Computed properties of Tl2MnGeCl6 (R-3)

The starting structure is a calculated one from the Alexandria database (agm004922054).

Method
We optimised the atoms and lattice with plane-wave PBEsol in our DFT code, keeping the symmetry. We then ran the hybrid HSE06 (our DFT code) on the result. For comparison we relaxed it with the machine-learned potential PET-OMat-S.

Computing times, on virtual CPUs of a shared AMD EPYC server
Method | k-points | One run
PBEsol (our DFT code) | 5×5×5 | 58 s on 1 CPU
r2SCAN (VASP) | 5×5×5 | not given
HISS (our DFT code) | 2×2×2 | 62 s on 1 CPU
HSE06 (our DFT code) | 2×2×2 | 62 s on 1 CPU
PET-OMat-S | n/a | under 1 s on 1 CPU
One run is the wall time to compute the 10-atom cell from scratch, at fixed geometry with those k-points, plus any analysis of its bands, orbitals and charges, which differs between methods. Semilocal runs correct the energies, forces and stresses of HISS (our DFT code) and HSE06 (our DFT code) for a coarse k-mesh, and a single run's time leaves them out.

Spin-orbit coupling is left out of the properties listed below, though the crystal holds Tl. The formation energy's elemental references include antiferromagnetic fcc Mn. The HSE06 k-mesh is coarse, which can put its gap about 0.05 eV off. Bulk Tl2MnGeCl6 was computed with parallel spins. At its relaxed geometry under PBEsol, the lower of two antiparallel starts ends about 20 meV per magnetic atom lower, so the moment, gap and stability given are not the ground state's.

Structure
{"space_group": "R-3 (No. 148, hexagonal axes)", "abc_angstrom": [7.172, 7.172, 17.105], "angles": [90, 90, 120], "sites": [["Cl", "18f", 0.1032, 0.3205, 0.0822], ["Mn", "3a", 0, 0, 0], ["Ge", "3b", 0, 0, 0.5], ["Tl", "6c", 0, 0, 0.2434]]}

Mn has 6 Cl at 2.47 Å; Ge has 6 Cl at 2.62 Å.

Stability
At 0 K, PBEsol finds a vibration that is very soft or unstable.

Properties
Property | Method and value
Band gap (eV) | PBEsol gives 1.14, HSE06 gives 3.03
Formation energy (eV/atom) | PBEsol gives −0.975, PET-OMat-S gives −1.153
Spin moment per atom (μB) | PBEsol gives 0.50, HSE06 gives 0.50
Volume per atom (Å³) | PBEsol gives 25.40, PET-OMat-S gives 27.31
Harmonic-mean hole mass (m_e) | PBEsol gives 0.46, HSE06 gives 0.49
Highest TO phonon at Γ (cm⁻¹) | PBEsol gives 268, PET-OMat-S gives 251

In PBEsol the valence edge is mainly Cl p and Mn d; the conduction edge is mainly Mn d.